Relaxed structures: IrSi

In IrSi, every Si atom was replaced by Ga or Ge. Each began in the structure of IrSi, and the atoms and the lattice relaxed within its symmetry.

IrGe (Pnma), held on the lattice of IrSi, relaxed in r2SCAN (VASP):
{"group": "Pnma", "cell": {"a": 5.544, "b": 3.269, "c": 6.262}, "sites": [["Ge", "4c", 0.1862, 0.25, 0.4345], ["Ir", "4c", 0.0072, 0.25, 0.7981]]}

IrGe (Pnma), held on the lattice of IrSi, relaxed in PBEsol (VASP):
{"group": "Pnma", "cell": {"a": 5.533, "b": 3.243, "c": 6.261}, "sites": [["Ge", "4c", 0.1857, 0.25, 0.4354], ["Ir", "4c", 0.008, 0.25, 0.7994]]}
